Relaxed structures: Ti2MoC2Si

In Ti2MoC2Si, every Mo atom was replaced by V, Nb or W. Each began in the structure of Ti2MoC2Si, and the atoms and the lattice relaxed within its symmetry.

Ti2MoC2Si (P63mc), relaxed in N12 (VASP):
{"group": "P6_3mc", "cell": {"a": 3.025, "c": 17.25}, "sites": [["C", "2b", "1/3", "2/3", 0.0718], ["C", "2b", "1/3", "2/3", 0.4274], ["Mo", "2b", "1/3", "2/3", 0.6383], ["Si", "2a", 0, 0, 0.2494], ["Ti", "2a", 0, 0, 0.0006], ["Ti", "2b", "1/3", "2/3", 0.8625]]}

Ti2MoC2Si (P63mc), relaxed in rSCAN (GPAW):
{"group": "P6_3mc", "cell": {"a": 3.068, "c": 17.39}, "sites": [["C", "2b", "1/3", "2/3", 0.0726], ["C", "2b", "1/3", "2/3", 0.4269], ["Mo", "2b", "1/3", "2/3", 0.6388], ["Si", "2a", 0, 0, 0.2484], ["Ti", "2a", 0, 0, 0.001], ["Ti", "2b", "1/3", "2/3", 0.8623]]}

Ti2VC2Si (P63mc), relaxed in r2SCAN (our DFT code):
{"group": "P6_3mc", "cell": {"a": 3.019, "c": 17.351}, "sites": [["C", "2b", "1/3", "2/3", 0.0762], ["C", "2b", "1/3", "2/3", 0.4278], ["Si", "2a", 0, 0, 0.2457], ["Ti", "2a", 0, 0, 0.0017], ["Ti", "2b", "1/3", "2/3", 0.8622], ["V", "2b", "1/3", "2/3", 0.6365]]}

Ti2VC2Si (P63mc), relaxed in PBEsol (our DFT code):
{"group": "P6_3mc", "cell": {"a": 2.995, "c": 17.278}, "sites": [["C", "2b", "1/3", "2/3", 0.0758], ["C", "2b", "1/3", "2/3", 0.428], ["Si", "2a", 0, 0, 0.2458], ["Ti", "2a", 0, 0, 0.0018], ["Ti", "2b", "1/3", "2/3", 0.8626], ["V", "2b", "1/3", "2/3", 0.6361]]}

Ti2VC2Si (P63mc), relaxed in N12 (VASP):
{"group": "P6_3mc", "cell": {"a": 2.972, "c": 17.172}, "sites": [["C", "2b", "1/3", "2/3", 0.0756], ["C", "2b", "1/3", "2/3", 0.4281], ["Si", "2a", 0, 0, 0.2461], ["Ti", "2a", 0, 0, 0.0017], ["Ti", "2b", "1/3", "2/3", 0.8622], ["V", "2b", "1/3", "2/3", 0.6363]]}

Ti2VC2Si (P63mc), relaxed in rSCAN (GPAW):
{"group": "P6_3mc", "cell": {"a": 3.019, "c": 17.332}, "sites": [["C", "2b", "1/3", "2/3", 0.0761], ["C", "2b", "1/3", "2/3", 0.4277], ["Si", "2a", 0, 0, 0.2457], ["Ti", "2a", 0, 0, 0.0017], ["Ti", "2b", "1/3", "2/3", 0.8622], ["V", "2b", "1/3", "2/3", 0.6365]]}

Ti2NbC2Si (P63mc), relaxed in PBEsol (our DFT code):
{"group": "P6_3mc", "cell": {"a": 3.06, "c": 17.779}, "sites": [["C", "2b", "1/3", "2/3", 0.0685], ["C", "2b", "1/3", "2/3", 0.4272], ["Nb", "2b", "1/3", "2/3", 0.6378], ["Si", "2a", 0, 0, 0.2531], ["Ti", "2a", 0, 0, 0.499], ["Ti", "2b", "1/3", "2/3", 0.8645]]}

Ti2NbC2Si (P63mc), relaxed in N12 (VASP):
{"group": "P6_3mc", "cell": {"a": 3.042, "c": 17.628}, "sites": [["C", "2b", "1/3", "2/3", 0.0683], ["C", "2b", "1/3", "2/3", 0.4273], ["Nb", "2b", "1/3", "2/3", 0.6378], ["Si", "2a", 0, 0, 0.2535], ["Ti", "2a", 0, 0, 0.4989], ["Ti", "2b", "1/3", "2/3", 0.8642]]}

Ti2NbC2Si (P63mc), relaxed in rSCAN (GPAW):
{"group": "P6_3mc", "cell": {"a": 3.084, "c": 17.809}, "sites": [["C", "2b", "1/3", "2/3", 0.0692], ["C", "2b", "1/3", "2/3", 0.4269], ["Nb", "2b", "1/3", "2/3", 0.6382], ["Si", "2a", 0, 0, 0.2527], ["Ti", "2a", 0, 0, 0.4991], ["Ti", "2b", "1/3", "2/3", 0.8641]]}

Ti2WC2Si (P63mc), relaxed in r2SCAN (our DFT code):
{"group": "P6_3mc", "cell": {"a": 3.077, "c": 17.35}, "sites": [["C", "2b", "1/3", "2/3", 0.0728], ["C", "2b", "1/3", "2/3", 0.4265], ["Si", "2a", 0, 0, 0.2485], ["Ti", "2a", 0, 0, 0.0007], ["Ti", "2b", "1/3", "2/3", 0.8621], ["W", "2b", "1/3", "2/3", 0.6393]]}

Ti2WC2Si (P63mc), relaxed in PBEsol (our DFT code):
{"group": "P6_3mc", "cell": {"a": 3.051, "c": 17.329}, "sites": [["C", "2b", "1/3", "2/3", 0.0721], ["C", "2b", "1/3", "2/3", 0.427], ["Si", "2a", 0, 0, 0.2492], ["Ti", "2a", 0, 0, 0.0004], ["Ti", "2b", "1/3", "2/3", 0.8626], ["W", "2b", "1/3", "2/3", 0.6387]]}

Ti2WC2Si (P63mc), relaxed in N12 (VASP):
{"group": "P6_3mc", "cell": {"a": 3.036, "c": 17.19}, "sites": [["C", "2b", "1/3", "2/3", 0.0719], ["C", "2b", "1/3", "2/3", 0.4271], ["Si", "2a", 0, 0, 0.2496], ["Ti", "2a", 0, 0, 0.0005], ["Ti", "2b", "1/3", "2/3", 0.8625], ["W", "2b", "1/3", "2/3", 0.6386]]}

Ti2WC2Si (P63mc), relaxed in rSCAN (GPAW):
{"group": "P6_3mc", "cell": {"a": 3.076, "c": 17.332}, "sites": [["C", "2b", "1/3", "2/3", 0.0729], ["C", "2b", "1/3", "2/3", 0.4266], ["Si", "2a", 0, 0, 0.2485], ["Ti", "2a", 0, 0, 0.0008], ["Ti", "2b", "1/3", "2/3", 0.8622], ["W", "2b", "1/3", "2/3", 0.6392]]}
